Computed properties of LuYCu6 (R-3m)

This crystal was derived from ErYAg6 (R-3m; itself made from YAg3 by substitution) by replacing Er by Lu, then replacing Ag by Cu.

How was it computed?
We optimised the atoms and lattice with plane-wave PBEsol in GPAW, keeping the symmetry. For comparison we relaxed it with the machine-learned potential MACE-MPA-0.

Computing times, on virtual CPUs of a shared server
Method | k-points | One run
PBEsol (GPAW) | 10×10×10 | 8 min on 8 CPUs
MACE-MPA-0 | n/a | under 1 s on 1 CPU
One run is the wall time to compute the 8-atom cell from scratch, at fixed geometry with those k-points, plus any analysis of its bands, orbitals and charges, which differs between methods.

The cell's proportions changed by 29% as it relaxed. The density of states is a broadened average over interpolated bands, and can be 20% or more from the value at the Fermi level itself.

What does the calculation predict?
Method | Formation energy (eV/atom) | Volume per atom (Å³) | Bulk modulus (GPa) | Density of states at E_F (states/eV per atom)
PBEsol | −0.148 | 16.07 | n/a | 0.53
MACE-MPA-0 | −0.173 | 16.97 | 79 | n/a

It has no band gap in PBEsol.

What is known of its stability?
At 0 K, MACE-MPA-0 finds no imaginary vibration in a supercell of 32 atoms.

Where are the atoms?
The crystal is trigonal (R-3m). Its primitive cell in POSCAR format:
LuYCu6
1.0
-2.0623 3.572 0
2.0623 3.572 0
2.0623 -1.1907 -8.7247
Y Cu Lu
1 6 1
Direct
0 0 0
0.2056 0.3972 0.8084
0.7873 0.1064 0.6809
0.4932 0.7534 0.7398
0.2127 0.8936 0.3191
0.7944 0.6028 0.1916
0.5068 0.2466 0.2602
0 0.5 0.5